Relaxed structures: Ag2Br3

In Ag2Br3, every Br atom was replaced by F, Cl or I. Each began in the structure of Ag2Br3, and the atoms and the lattice relaxed within its symmetry.

Ag2Br3 (R-3c), unstable to distortion according to a learned potential, relaxed in r2SCAN:
{"group": "R-3c", "cell": {"a": 6.935, "c": 19.05}, "sites": [["Ag", "12c", 0, 0, 0.1607], ["Br", "18e", 0, 0.3231, 0.25]]}

Ag2Br3 (R-3c), unstable to distortion according to a learned potential, relaxed in PBEsol:
{"group": "R-3c", "cell": {"a": 6.857, "c": 18.57}, "sites": [["Ag", "12c", 0, 0, 0.161], ["Br", "18e", 0, 0.3237, 0.75]]}

Ag2F3 (R-3c), unstable to distortion according to a learned potential, relaxed in r2SCAN:
{"group": "R-3c", "cell": {"a": 5.614, "c": 16.702}, "sites": [["Ag", "12c", 0, 0, 0.1554], ["F", "18e", 0, 0.3115, 0.75]]}

Ag2Cl3 (R-3c), unstable to distortion according to a learned potential, relaxed in r2SCAN:
{"group": "R-3c", "cell": {"a": 6.588, "c": 18.256}, "sites": [["Ag", "12c", 0, 0, 0.159], ["Cl", "18e", 0, 0.321, 0.75]]}

Ag2Cl3 (R-3c), unstable to distortion according to a learned potential, relaxed in PBEsol:
{"group": "R-3c", "cell": {"a": 6.521, "c": 17.863}, "sites": [["Ag", "12c", 0, 0, 0.1589], ["Cl", "18e", 0, 0.321, 0.75]]}

Ag2I3 (R-3c), unstable to distortion according to a learned potential, relaxed in r2SCAN:
{"group": "R-3c", "cell": {"a": 7.406, "c": 20.384}, "sites": [["Ag", "12c", 0, 0, 0.1615], ["I", "18e", 0, 0.3233, 0.25]]}

Ag2I3 (R-3c), held on the lattice of Ag2Br3, relaxed in r2SCAN:
{"group": "R-3c", "cell": {"a": 6.93, "c": 19.061}, "sites": [["Ag", "12c", 0, 0, 0.1739], ["I", "18e", 0, 0.3543, 0.25]]}

Ag2I3 (R-3c), held on the lattice of Ag2Br3, relaxed in PBEsol:
{"group": "R-3c", "cell": {"a": 6.857, "c": 18.571}, "sites": [["Ag", "12c", 0, 0, 0.1746], ["I", "18e", 0, 0.3571, 0.25]]}
